Relaxed structures: InBNSb

In InBNSb, one B atom in 9 was replaced by Be or Si. All runs used one cell of 36 atoms, in which the atoms and the lattice relaxed.

InBNSb (P3m1), relaxed in TPSS (VASP):
{"group": "P3m1", "cell": {"a": 3.631, "c": 6.164}, "sites": [["B", "1b", "1/3", "2/3", 0.0728], ["In", "1a", 0, 0, 0.4523], ["N", "1b", "1/3", "2/3", 0.3211], ["Sb", "1a", 0, 0, 0.9138]]}

Be substituting for B in InBNSb (P3m1), 1 in 9, relaxed in PBEsol (VASP):
{"group": "R3m", "cell": {"a": 10.805, "c": 18.417}, "sites": [["B", "3a", 0, 0, 0.5311], ["B", "3a", 0, 0, 0.8654], ["B", "18c", 0.0007, 0.3337, 0.5312], ["Be", "3a", 0, 0, 0.192], ["In", "9b", 0.1104, 0.5552, 0.7377], ["In", "9b", 0.1105, 0.5552, 0.0719], ["In", "9b", 0.1109, 0.5555, 0.4057], ["N", "3a", 0, 0, 0.1036], ["N", "3a", 0, 0, 0.4484], ["N", "3a", 0, 0, 0.7825], ["N", "18c", 0.0003, 0.3335, 0.1156], ["Sb", "9b", 0.1062, 0.5531, 0.9201], ["Sb", "9b", 0.1099, 0.5549, 0.5848], ["Sb", "9b", 0.111, 0.2219, 0.5851]]}

Be substituting for B in InBNSb (P3m1), 1 in 9, relaxed in TPSS (VASP):
{"group": "R3m", "cell": {"a": 10.908, "c": 18.572}, "sites": [["B", "3a", 0, 0, 0.1975], ["B", "3a", 0, 0, 0.5321], ["B", "18c", 0.0008, 0.3338, 0.1978], ["Be", "3a", 0, 0, 0.8586], ["In", "9b", 0.1103, 0.5551, 0.4044], ["In", "9b", 0.1105, 0.5553, 0.7384], ["In", "9b", 0.111, 0.5555, 0.0723], ["N", "3a", 0, 0, 0.1154], ["N", "3a", 0, 0, 0.4497], ["N", "3a", 0, 0, 0.7709], ["N", "18c", 0.0003, 0.3336, 0.7828], ["Sb", "9b", 0.1057, 0.5528, 0.5865], ["Sb", "9b", 0.1099, 0.5549, 0.2513], ["Sb", "9b", 0.1109, 0.2219, 0.2514]]}

Si substituting for B in InBNSb (P3m1), 1 in 9, relaxed in PBEsol (VASP):
{"group": "R3m", "cell": {"a": 10.923, "c": 18.409}, "sites": [["B", "3a", 0, 0, 0.1984], ["B", "3a", 0, 0, 0.5313], ["B", "18c", 0.0036, 0.3349, 0.1975], ["In", "9b", 0.1056, 0.5528, 0.4034], ["In", "9b", 0.111, 0.2219, 0.4054], ["In", "9b", 0.111, 0.5555, 0.7411], ["N", "3a", 0, 0, 0.1147], ["N", "3a", 0, 0, 0.448], ["N", "3a", 0, 0, 0.7717], ["N", "18c", 0.0004, 0.3335, 0.1145], ["Sb", "9b", 0.0898, 0.5449, 0.588], ["Sb", "9b", 0.1105, 0.5553, 0.9175], ["Sb", "9b", 0.1107, 0.5554, 0.25], ["Si", "3a", 0, 0, 0.8676]]}

Si substituting for B in InBNSb (P3m1), 1 in 9, relaxed in TPSS (VASP):
{"group": "R3m", "cell": {"a": 11.023, "c": 18.562}, "sites": [["B", "3a", 0, 0, 0.5315], ["B", "3a", 0, 0, 0.8645], ["B", "18c", 0.0039, 0.335, 0.5307], ["In", "9b", 0.1058, 0.5529, 0.7368], ["In", "9b", 0.111, 0.2219, 0.7387], ["In", "9b", 0.111, 0.5555, 0.0743], ["N", "3a", 0, 0, 0.106], ["N", "3a", 0, 0, 0.4484], ["N", "3a", 0, 0, 0.7817], ["N", "18c", 0.0004, 0.3336, 0.4483], ["Sb", "9b", 0.0903, 0.5452, 0.9209], ["Sb", "9b", 0.1105, 0.5553, 0.2505], ["Sb", "9b", 0.1108, 0.5554, 0.5831], ["Si", "3a", 0, 0, 0.2011]]}
